Relaxed structures: ScSi2

In ScSi2, one Sc atom in 16 was replaced by Lu, Hf or W. All runs used one cell of 48 atoms, in which the atoms and the lattice relaxed.

ScSi2 (C2/c), relaxed in r2SCAN:
{"group": "C2/c", "cell": {"a": 5.219, "b": 5.221, "c": 15.113, "beta": 99.94}, "sites": [["Sc", "8f", 0.177, 0.375, 0.6041], ["Si", "4e", 0, 0.1251, 0.75], ["Si", "4e", 0, 0.3742, 0.25], ["Si", "8f", 0.1496, 0.1249, 0.0491]]}

ScSi2 (C2/c), relaxed in PBEsol:
{"group": "C2/c", "cell": {"a": 5.224, "b": 5.22, "c": 14.492, "beta": 100.37}, "sites": [["Sc", "8f", 0.1758, 0.3749, 0.6015], ["Si", "4e", 0, 0.1255, 0.75], ["Si", "4e", 0, 0.3756, 0.25], ["Si", "8f", 0.152, 0.125, 0.0542]]}

ScSi2 (C2/c), relaxed in HSE06:
{"group": "C2/c", "cell": {"a": 5.219, "b": 5.22, "c": 14.95, "beta": 100.04}, "sites": [["Sc", "8f", 0.1768, 0.375, 0.6035], ["Si", "4e", 0, 0.1249, 0.75], ["Si", "4e", 0, 0.376, 0.25], ["Si", "8f", 0.1501, 0.1251, 0.0505]]}

Lu substituting for Sc in ScSi2 (C2/c), 1 in 16, relaxed in r2SCAN:
48
Lattice="0.0016 -7.3902 0.0005 7.3895 -0.0016 -0.0004 -1.8478 -1.8481 14.9485" pbc="T T T"
Sc 1.849 -7.391 2.156
Sc 5.544 -7.389 2.168
Sc 1.848 -3.696 2.156
Sc 5.543 -3.699 2.168
Si 0.016 -5.543 2.983
Si 3.682 -5.544 2.983
Si 0.007 -1.848 2.969
Si 3.69 -1.849 2.969
Si 0.023 -7.405 4.431
Si 3.673 -7.405 4.431
Si 0.022 -3.681 4.431
Si 3.672 -3.682 4.431
Sc 1.849 -5.543 5.305
Lu 5.543 -5.544 5.303
Sc 1.848 -1.848 5.305
Sc 5.543 -1.849 5.294
Si 1.846 -7.387 7.493
Si 5.541 -7.414 7.513
Si 0.023 -5.543 7.511
Si 3.672 -5.543 7.51
Si 1.845 -3.695 7.493
Si 5.54 -3.669 7.512
Si -0.003 -1.847 7.488
Si 3.696 -1.848 7.488
Sc 0.002 -7.393 9.675
Sc 3.695 -7.394 9.674
Sc 0.001 -3.694 9.674
Sc 3.694 -3.694 9.674
Si 1.848 -5.543 10.493
Si 5.543 -5.544 10.483
Si 1.847 -1.848 10.488
Si 5.542 -1.849 10.498
Si 3.698 -5.545 11.949
Si -0.002 -5.544 11.951
Si 0.002 -1.849 11.956
Si 3.692 -1.85 11.955
Sc 1.85 -7.389 12.77
Sc 5.542 -7.392 12.77
Sc 1.849 -3.698 12.77
Sc 5.541 -3.697 12.77
Si 0.003 -7.394 14.936
Si 3.698 -7.395 14.941
Si 1.85 -5.545 14.941
Si 5.542 -5.546 14.94
Si 0.003 -3.699 14.935
Si 3.697 -3.7 14.942
Si 5.541 -1.85 14.939
Si 1.849 -1.849 14.94

Lu substituting for Sc in ScSi2 (C2/c), 1 in 16, relaxed in PBEsol:
48
Lattice="-0.0022 -7.3924 -0.0006 7.3913 0.0022 0.0006 -1.8471 -1.8475 14.3162" pbc="T T T"
Sc 1.845 -7.394 2.103
Sc 5.542 -7.391 2.113
Sc 1.847 -3.694 2.104
Sc 5.543 -3.695 2.114
Si 0.012 -5.544 2.783
Si 3.682 -5.543 2.783
Si 0.005 -1.848 2.777
Si 3.691 -1.846 2.777
Si 0.02 -7.408 4.317
Si 3.671 -7.407 4.317
Si 0.021 -3.681 4.318
Si 3.673 -3.68 4.316
Sc 1.847 -5.543 5.041
Lu 5.542 -5.542 5.044
Sc 1.848 -1.847 5.042
Sc 5.543 -1.845 5.034
Si 1.845 -7.388 7.174
Si 5.539 -7.411 7.197
Si 0.023 -5.545 7.193
Si 3.674 -5.545 7.194
Si 1.844 -3.693 7.174
Si 5.541 -3.668 7.197
Si 0 -1.849 7.171
Si 3.699 -1.848 7.172
Sc 0 -7.395 9.301
Sc 3.692 -7.394 9.302
Sc 0.001 -3.692 9.302
Sc 3.693 -3.691 9.302
Si 1.847 -5.543 9.972
Si 5.543 -5.541 9.963
Si 1.848 -1.846 9.973
Si 5.544 -1.845 9.981
Si -0.003 -5.544 11.514
Si 3.697 -5.543 11.513
Si 0.001 -1.847 11.524
Si 3.694 -1.846 11.522
Sc 1.848 -7.388 12.192
Sc 5.542 -7.389 12.193
Sc 1.849 -3.697 12.192
Sc 5.543 -3.694 12.192
Si 1.846 -9.237 14.308
Si 5.539 -9.236 14.308
Si 0.001 -7.393 14.305
Si 3.698 -7.392 14.309
Si 1.847 -5.541 14.309
Si 5.54 -5.54 14.309
Si 0.003 -3.698 14.304
Si 3.699 -3.697 14.311

Lu substituting for Sc in ScSi2 (C2/c), 1 in 16, relaxed in HSE06:
48
Lattice="0.0009 -7.3883 -0.0001 7.3889 -0.0009 0.0002 -1.8466 -1.8468 14.805" pbc="T T T"
Sc 1.848 -7.39 2.137
Sc 1.848 -3.694 2.138
Sc 5.543 -7.386 2.153
Sc 5.542 -3.698 2.154
Si 0.019 -5.541 2.927
Si 3.678 -5.542 2.928
Si 0.009 -1.847 2.913
Si 3.688 -1.847 2.913
Si 0.027 -7.406 4.396
Si 3.668 -7.406 4.397
Si 0.026 -3.677 4.397
Si 3.668 -3.678 4.397
Sc 1.848 -5.541 5.248
Lu 5.543 -5.542 5.247
Sc 1.848 -1.847 5.248
Sc 5.542 -1.847 5.235
Si 1.845 -7.382 7.426
Si 0.03 -5.541 7.448
Si 3.665 -5.541 7.448
Si 1.844 -3.693 7.426
Si -0.004 -1.847 7.42
Si 3.698 -1.847 7.42
Si 5.539 -7.416 7.452
Si 5.539 -3.66 7.451
Sc 0.002 -7.391 9.596
Sc 3.694 -7.392 9.596
Sc 0.001 -3.691 9.596
Sc 3.694 -3.692 9.595
Si 1.848 -5.541 10.376
Si 5.543 -5.541 10.365
Si 1.848 -1.847 10.372
Si 5.543 -1.847 10.385
Si -0.002 -5.542 11.857
Si 3.698 -5.542 11.855
Si 0.003 -1.848 11.865
Si 3.692 -1.848 11.863
Sc 1.85 -7.386 12.64
Sc 5.542 -7.388 12.64
Sc 1.85 -3.697 12.64
Sc 5.541 -3.695 12.64
Si 0.005 -7.392 14.789
Si 3.699 -7.392 14.795
Si 1.851 -5.542 14.796
Si 5.541 -5.543 14.795
Si 0.005 -3.698 14.788
Si 3.699 -3.699 14.797
Si 1.85 -1.847 14.795
Si 5.541 -1.848 14.794

Hf substituting for Sc in ScSi2 (C2/c), 1 in 16, relaxed in r2SCAN:
48
Lattice="0.0014 -7.374 0.0003 7.3827 -0.0014 -0.0007 -1.8466 -1.8438 14.8389" pbc="T T T"
Si 1.848 -5.534 0.018
Si 5.541 -5.533 0.002
Si 0.002 -3.687 0.007
Si 3.693 -3.687 0.006
Si 1.847 -1.846 0.003
Si 5.539 -1.847 0.009
Si 0.002 -0.002 0.009
Si 3.691 -0.003 0.007
Sc 1.847 -7.39 2.185
Sc 5.538 -7.365 2.17
Sc 1.846 -3.672 2.185
Sc 5.538 -3.699 2.17
Si 0.003 -5.531 2.963
Si 3.691 -5.531 2.962
Si -0.018 -1.843 2.989
Si 3.711 -1.844 2.989
Si -0.002 -7.366 4.455
Si 3.694 -7.366 4.454
Si -0.002 -3.696 4.454
Si 3.693 -3.697 4.454
Sc 1.846 -5.531 5.243
Sc 1.846 -1.844 5.247
Hf 5.538 -5.532 5.255
Sc 5.537 -1.844 5.253
Si 1.844 -7.373 7.407
Si 5.536 -7.363 7.406
Si -0.007 -5.529 7.401
Si 3.698 -5.531 7.401
Si 1.844 -3.684 7.406
Si 5.535 -3.697 7.406
Si -0.004 -1.843 7.409
Si 3.692 -1.843 7.408
Sc 0.001 -7.378 9.572
Sc 3.691 -7.378 9.573
Sc 0 -3.684 9.572
Sc 3.69 -3.685 9.572
Si 1.847 -5.531 10.395
Si 5.536 -5.531 10.397
Si 1.846 -1.843 10.406
Si 5.535 -1.844 10.402
Si 0 -5.533 11.854
Si 3.691 -5.533 11.857
Si -0.001 -1.844 11.862
Si 3.691 -1.845 11.866
Sc 1.846 -7.375 12.678
Sc 5.538 -7.374 12.677
Sc 1.843 -3.688 12.677
Sc 5.539 -3.69 12.676

Hf substituting for Sc in ScSi2 (C2/c), 1 in 16, relaxed in PBEsol:
48
Lattice="-0.0019 -7.373 -0.0005 7.3721 0.0019 0.0008 -1.8419 -1.8426 14.2811" pbc="T T T"
Si 1.844 -5.531 0.013
Si 5.53 -5.53 0.001
Si -0.001 -3.683 0.001
Si 3.684 -3.684 0
Si 5.53 -1.844 0.006
Si 0 -0.001 0.002
Si 3.685 0 0.002
Sc 1.842 -7.383 2.127
Sc 5.527 -7.363 2.114
Sc 1.842 -3.675 2.127
Sc 5.529 -3.694 2.115
Si 0.002 -5.53 2.781
Si 3.683 -5.528 2.781
Si -0.014 -1.843 2.793
Si 3.7 -1.842 2.794
Si 0 -7.37 4.339
Si 3.683 -7.369 4.34
Si 0.001 -3.689 4.34
Si 3.684 -3.688 4.341
Sc 1.842 -5.529 5.015
Hf 5.528 -5.528 5.034
Sc 1.843 -1.842 5.023
Sc 5.529 -1.841 5.024
Si 1.839 -7.367 7.133
Si 5.526 -7.365 7.14
Si -0.004 -5.53 7.14
Si 3.69 -5.53 7.139
Si 1.842 -3.686 7.133
Si 5.527 -3.688 7.14
Si -0.001 -1.843 7.136
Si 3.689 -1.843 7.135
Sc 0.001 -7.374 9.255
Sc 3.683 -7.373 9.256
Sc 0.002 -3.684 9.254
Sc 3.683 -3.683 9.258
Si 1.844 -5.528 9.948
Si 5.529 -5.527 9.944
Si 5.529 -1.841 9.949
Si 1.844 -1.841 9.95
Si -0.001 -5.529 11.482
Si 3.686 -5.529 11.486
Si 0.001 -1.843 11.486
Si 3.686 -1.841 11.491
Sc 1.842 -7.372 12.167
Sc 5.53 -7.37 12.166
Sc 1.842 -3.684 12.166
Sc 5.532 -3.685 12.164
Si 0.002 -3.687 14.278

Hf substituting for Sc in ScSi2 (C2/c), 1 in 16, relaxed in HSE06:
48
Lattice="0.0006 -7.3679 -0.0003 7.38 -0.0006 -0.0001 -1.845 -1.8412 14.7029" pbc="T T T"
Si 1.848 -5.53 0.016
Si 5.539 -5.529 -0.001
Si 0.002 -3.683 0.005
Si 3.691 -3.684 0.004
Si 1.847 -1.845 0
Si 5.538 -1.846 0.008
Si 0.003 -0.003 0.007
Si 3.69 -0.003 0.006
Sc 1.846 -7.386 2.169
Sc 5.535 -7.357 2.154
Sc 1.844 -3.666 2.17
Sc 5.536 -3.697 2.155
Si 0.006 -5.526 2.911
Si 3.687 -5.525 2.909
Si -0.019 -1.841 2.937
Si 3.711 -1.842 2.936
Si 0 -7.36 4.425
Si 3.689 -7.36 4.424
Si 0 -3.692 4.425
Si 3.689 -3.692 4.425
Sc 1.846 -5.526 5.187
Hf 5.535 -5.526 5.203
Sc 1.845 -1.841 5.192
Sc 5.535 -1.841 5.196
Si 1.842 -7.364 7.341
Si 5.533 -7.358 7.346
Si -0.004 -5.524 7.34
Si 3.692 -5.525 7.34
Si 1.843 -3.681 7.341
Si 5.532 -3.688 7.346
Si -0.006 -1.84 7.343
Si 3.693 -1.841 7.342
Sc 0.002 -7.371 9.496
Sc 3.689 -7.372 9.497
Sc 0.001 -3.68 9.496
Sc 3.688 -3.68 9.497
Si 1.846 -5.525 10.285
Si 5.535 -5.525 10.286
Si 1.846 -1.84 10.297
Si 5.534 -1.841 10.293
Si 0 -5.527 11.765
Si 3.69 -5.527 11.769
Si 0 -1.842 11.775
Si 3.69 -1.842 11.78
Sc 1.846 -7.367 12.554
Sc 5.536 -7.366 12.553
Sc 1.842 -3.683 12.553
Sc 5.539 -3.686 12.552

W substituting for Sc in ScSi2 (C2/c), 1 in 16, relaxed in r2SCAN:
48
Lattice="-0.0002 -7.3408 -0.0003 7.3616 0.0002 0 -1.8405 -1.8346 14.7229" pbc="T T T"
Si 0.003 -7.343 0.029
Si 3.679 -7.341 0.026
Si 5.523 -5.505 0.003
Si 0.001 -3.672 0.026
Si 3.68 -3.67 0.023
Si 1.841 -1.836 0.031
Si 5.521 -1.837 0.027
Si 1.84 -5.506 0.065
Sc 1.84 -7.373 2.229
Sc 5.522 -7.325 2.172
Sc 5.522 -3.686 2.171
Sc 1.839 -3.639 2.228
Si -0.023 -5.506 2.917
Si 3.703 -5.505 2.909
Si -0.058 -1.835 3.019
Si 3.741 -1.835 3.013
Si -0.053 -7.285 4.487
Si 3.735 -7.285 4.479
Si -0.053 -3.726 4.485
Si 3.735 -3.726 4.48
Sc 1.842 -5.505 5.169
Sc 1.843 -1.835 5.188
Sc 5.52 -1.835 5.217
W 5.522 -5.505 5.265
Si 1.841 -7.34 7.3
Si 5.521 -7.297 7.294
Si -0.039 -5.504 7.288
Si 3.717 -5.505 7.285
Si 1.838 -3.668 7.301
Si 5.522 -3.712 7.296
Si -0.004 -1.835 7.308
Si 3.681 -1.834 7.307
Sc 0 -7.337 9.454
Sc 3.68 -7.338 9.459
Sc 0 -3.673 9.456
Sc 3.68 -3.673 9.458
Si 1.841 -5.505 10.301
Si 5.52 -5.505 10.322
Si 1.841 -1.834 10.309
Si 5.52 -1.833 10.282
Si 0.004 -5.506 11.769
Si 3.676 -5.508 11.773
Si -0.006 -1.834 11.75
Si 3.686 -1.833 11.754
Sc 1.834 -7.346 12.579
Sc 5.526 -7.341 12.581
Sc 1.835 -3.664 12.582
Sc 5.527 -3.669 12.583

W substituting for Sc in ScSi2 (C2/c), 1 in 16, relaxed in PBEsol:
48
Lattice="-0.0008 -7.3267 -0.0008 7.341 0.0008 0.0003 -1.8348 -1.8303 14.2607" pbc="T T T"
Si 3.669 -7.328 0.019
Si 5.507 -5.495 0.001
Si -0.001 -3.663 0.019
Si 3.67 -3.662 0.016
Si 1.834 -1.832 0.02
Si 5.506 -1.832 0.021
Si 0.001 -0.003 0.022
Si 1.835 -5.495 0.054
Sc 5.506 -7.307 2.123
Sc 5.507 -3.682 2.123
Sc 1.835 -7.352 2.174
Sc 1.834 -3.637 2.174
Si 3.684 -5.494 2.747
Si -0.015 -5.495 2.754
Si -0.051 -1.831 2.834
Si 3.723 -1.831 2.829
Si -0.046 -7.279 4.374
Si 3.716 -7.278 4.368
Si -0.045 -3.71 4.374
Si 3.717 -3.71 4.369
Sc 1.837 -5.494 4.988
Sc 1.837 -1.831 5.003
Sc 5.505 -1.831 5.022
W 5.506 -5.494 5.078
Si 1.833 -7.324 7.084
Si 5.505 -7.293 7.084
Si -0.035 -5.493 7.082
Si 3.704 -5.493 7.08
Si 1.833 -3.661 7.085
Si 5.505 -3.694 7.086
Si -0.005 -1.83 7.089
Si 3.673 -1.83 7.087
Sc 0 -7.323 9.199
Sc 3.669 -7.323 9.203
Sc 0 -3.665 9.198
Sc 3.67 -3.665 9.204
Si 1.837 -5.494 9.932
Si 1.837 -1.83 9.94
Si 5.504 -1.83 9.919
Si 5.503 -5.493 9.95
Si -0.003 -1.832 11.447
Si 0.003 -5.493 11.46
Si 3.667 -5.496 11.472
Si 3.674 -1.827 11.458
Sc 1.828 -7.33 12.16
Sc 5.512 -7.324 12.159
Sc 1.829 -3.657 12.16
Sc 5.513 -3.662 12.16

W substituting for Sc in ScSi2 (C2/c), 1 in 16, relaxed in HSE06:
48
Lattice="-0.0006 -7.3348 -0.0005 7.3556 0.0006 0.0002 -1.8387 -1.8329 14.5831" pbc="T T T"
Si 0.003 -7.336 0.029
Si 3.675 -7.334 0.024
Si 5.519 -5.5 0
Si 0 -3.67 0.024
Si 3.677 -3.668 0.021
Si 1.839 -1.834 0.03
Si 5.517 -1.836 0.029
Si 1.839 -5.502 0.068
Sc 1.838 -7.371 2.216
Sc 5.518 -7.317 2.157
Sc 5.518 -3.685 2.155
Sc 1.836 -3.632 2.216
Si 3.698 -5.5 2.846
Si -0.022 -5.502 2.859
Si -0.062 -1.833 2.97
Si 3.742 -1.834 2.96
Si 3.732 -7.275 4.446
Si 3.732 -3.727 4.446
Si -0.053 -7.276 4.458
Si -0.053 -3.726 4.456
Sc 1.841 -5.5 5.109
Sc 1.843 -1.834 5.131
W 5.517 -5.5 5.211
Sc 5.514 -1.833 5.158
Si 1.838 -7.331 7.231
Si 5.516 -7.293 7.229
Si -0.039 -5.499 7.224
Si 3.713 -5.5 7.22
Si 1.837 -3.667 7.232
Si 5.517 -3.707 7.231
Si -0.009 -1.833 7.24
Si 3.682 -1.831 7.238
Sc 0 -7.331 9.375
Sc 3.676 -7.331 9.381
Sc 0 -3.669 9.377
Sc 3.676 -3.669 9.38
Si 1.84 -5.5 10.189
Si 5.515 -5.499 10.214
Si 1.84 -1.832 10.199
Si 5.515 -1.831 10.168
Si 0.004 -5.501 11.68
Si 3.673 -5.503 11.686
Si -0.006 -1.832 11.658
Si 3.684 -1.83 11.664
Sc 1.832 -7.34 12.452
Sc 5.522 -7.334 12.453
Sc 1.832 -3.66 12.456
Sc 5.524 -3.666 12.457
